MgZn3Sn2Si2N8 (C2)

MgZn3Sn2Si2N8 was derived from Mg2SnSiN4 (I-4; itself made from MgSiN2 by substitution) by replacing 75% of the Mg by Zn in an ordered pattern.

Method
Structure relaxed by PBE in the program VASP. Also run on that structure: the hybrid HSE06@PBE (GPAW). Relaxed separately: the machine-learned potential PET-MAD-S 1.6.

Computing times, on virtual CPUs of a shared server
Method | k-points | One run
PBE (VASP) | 5×5×4 | not given
HSE06@PBE (GPAW) | 3×3×2 | 5.9 min on 4 CPUs
PET-MAD-S 1.6 | n/a | under 1 s on 1 CPU
One run is the wall time to compute the 16-atom cell from scratch, at fixed geometry with those k-points, plus any analysis of its bands, orbitals and charges, which differs between methods.

In PBE, the valence edge lies off the points of symmetry and was only roughly located, which at times puts the hole mass 10% or more off.

Structure
The crystal is monoclinic (C2). Its primitive cell in POSCAR format:
MgZn3Sn2Si2N8
1.0
2.3341 2.334 -4.4819
-2.3341 -2.334 -4.4819
-4.6685 4.6683 0
N Zn Mg Si Sn
8 3 1 2 2
Direct
0.889 0.3857 0.9706
0.3893 0.8866 0.4706
0.3323 0.3913 0.7469
0.8337 0.8922 0.2501
0.8857 0.389 0.5294
0.3866 0.8893 0.0294
0.8913 0.8323 0.7531
0.3922 0.3337 0.2499
0.9998 0.0002 0.0009
0.5002 0.4998 0.4991
0.4997 0.9997 0.75
0.0001 0.5001 0.25
0.9982 0.4982 0.75
0.5018 0.0018 0.25
0.5005 0.4995 0.9975
0.9995 0.0005 0.5025

Properties
Property | Method and value
Band gap (eV) | PBE gives 1.38, HSE06@PBE gives 2.67
Formation energy (eV/atom) | PBE gives −0.443, PET-MAD-S 1.6 gives −0.630
Volume per atom (Å³) | PBE gives 12.21, PET-MAD-S 1.6 gives 11.87
Bulk modulus (GPa) | PET-MAD-S 1.6 gives 166
Harmonic-mean electron mass (m_e) | PBE gives 0.193
Harmonic-mean hole mass (m_e) | PBE gives 1.20

In PBE the gap is indirect; the valence edge is mainly N p.

Stability
At 0 K, PET-MAD-S 1.6 finds no imaginary vibration at the zone centre.